Relaxed structures: NiS2

Biaxial strain was applied to NiS2 in the (001) plane. Positive strain is tensile. The atoms and the rest of the lattice relaxed, so that the only stress is the imposed one.

NiS2 (Pa-3), -1% biaxial strain in the (001) plane, relaxed in PBEsol (VASP):
{"group": "Pbca", "cell": {"a": 5.465, "b": 5.465, "c": 5.588}, "sites": [["Ni", "4a", 0, 0, 0], ["S", "8c", 0.1094, 0.6099, 0.8919]]}

NiS2 (Pa-3), -1% biaxial strain in the (001) plane, relaxed in LDA (CP2K):
{"group": "Pbca", "cell": {"a": 5.412, "b": 5.412, "c": 5.529}, "sites": [["Ni", "4a", 0, 0, 0], ["S", "8c", 0.1107, 0.6112, 0.8904]]}

NiS2 (Pa-3), +1% biaxial strain in the (001) plane, relaxed in PBEsol (VASP):
{"group": "Pbca", "cell": {"a": 5.467, "b": 5.576, "c": 5.576}, "sites": [["Ni", "4a", 0, 0, 0], ["S", "8c", 0.1094, 0.6085, 0.892]]}

NiS2 (Pa-3), +1% biaxial strain in the (001) plane, relaxed in LDA (CP2K):
{"group": "Pbca", "cell": {"a": 5.417, "b": 5.522, "c": 5.522}, "sites": [["Ni", "4a", 0, 0, 0], ["S", "8c", 0.1108, 0.6099, 0.8906]]}

NiS2 (Pa-3), +2% biaxial strain in the (001) plane, relaxed in PBEsol (VASP):
{"group": "Pbca", "cell": {"a": 5.422, "b": 5.631, "c": 5.631}, "sites": [["Ni", "4a", 0, 0, 0], ["S", "8c", 0.1098, 0.608, 0.8929]]}

NiS2 (Pa-3), +2% biaxial strain in the (001) plane, relaxed in r2SCAN (VASP):
{"group": "Pbca", "cell": {"a": 5.476, "b": 5.705, "c": 5.705}, "sites": [["Ni", "4a", 0, 0, 0], ["S", "8c", 0.1082, 0.6049, 0.8961]]}

NiS2 (Pa-3), +2% biaxial strain in the (001) plane, relaxed in LDA (CP2K):
{"group": "Pbca", "cell": {"a": 5.373, "b": 5.576, "c": 5.576}, "sites": [["Ni", "4a", 0, 0, 0], ["S", "8c", 0.1111, 0.6093, 0.8916]]}

NiS2 (Pa-3), +2% biaxial strain in the (001) plane, other dimensions held, relaxed in PBEsol (VASP):
{"group": "Pbca", "cell": {"a": 5.52, "b": 5.631, "c": 5.631}, "sites": [["Ni", "4a", 0, 0, 0], ["S", "8c", 0.1089, 0.6075, 0.893]]}

NiS2 (Pa-3), +2% biaxial strain in the (001) plane, other dimensions held, relaxed in LDA (CP2K):
{"group": "Pbca", "cell": {"a": 5.467, "b": 5.576, "c": 5.576}, "sites": [["Ni", "4a", 0, 0, 0], ["S", "8c", 0.1103, 0.6089, 0.8916]]}
